Crystal record: HfTi3Ru2 (Amm2)

This crystal was built from Nb2Ru (I4/mmm) by replacing Nb by Hf, then replacing 75% of the Hf by Ti in an ordered pattern.

How was it computed?
The geometry is from r2SCAN (VASP, 450 eV cutoff) under symmetry constraints. Values from PBEsol (VASP) and the machine-learned potential MACE-MPA-0 follow a separate relaxation.

Computing times, on virtual CPUs of a shared Intel Xeon server
Method | k-points | One run
r2SCAN (VASP) | 8×8×8 | not given
r2SCAN (GPAW) | 8×8×8 | 3.2 min on 8 CPUs
PBEsol (VASP) | 8×8×8 | not given
MS0 (VASP) | 8×8×8 | not given
MACE-MPA-0 | n/a | under 1 s on 1 CPU
One run is the wall time to compute the 6-atom cell from scratch, at fixed geometry with those k-points, plus any analysis of its bands, orbitals and charges, which differs between methods.

The density of states is a broadened average over interpolated bands, and can be 20% or more from the value at the Fermi level itself. The k-mesh alone can make changes of about 3% in the density of states, so its trend here is hardly resolved.

Where are the atoms?
The crystal is orthorhombic, Amm2 (No. 38), with a = 4.416 Å, b = 4.414 Å, c = 9.869 Å. Its sites are Hf 2b (1/2, 0, 0.157); Ti 2a (0, 0, 0.657), 2a (0, 0, 0.348), 2b (1/2, 0, 0.846); Ru 2a (0, 0, 0.997), 2b (1/2, 0, 0.496).

What does the calculation predict?
Property | r2SCAN | PBEsol | MACE-MPA-0
Formation energy (eV/atom) | −0.538 | −0.484 | −0.492
Volume per atom (Å³) | 16.03 | 15.56 | 16.04
Bulk modulus (GPa) | n/a | n/a | 169
Density of states within 0.4 eV of E_F (states/eV per atom) | 0.95 | 0.98 | n/a

It has no band gap in r2SCAN.

What is known of its stability?
At 0 K, MACE-MPA-0 finds no imaginary vibration in a supercell of 48 atoms. Its r2SCAN energy of mixing from Hf2Ru and Ti2Ru in the I4/mmm structure is +20 meV/atom.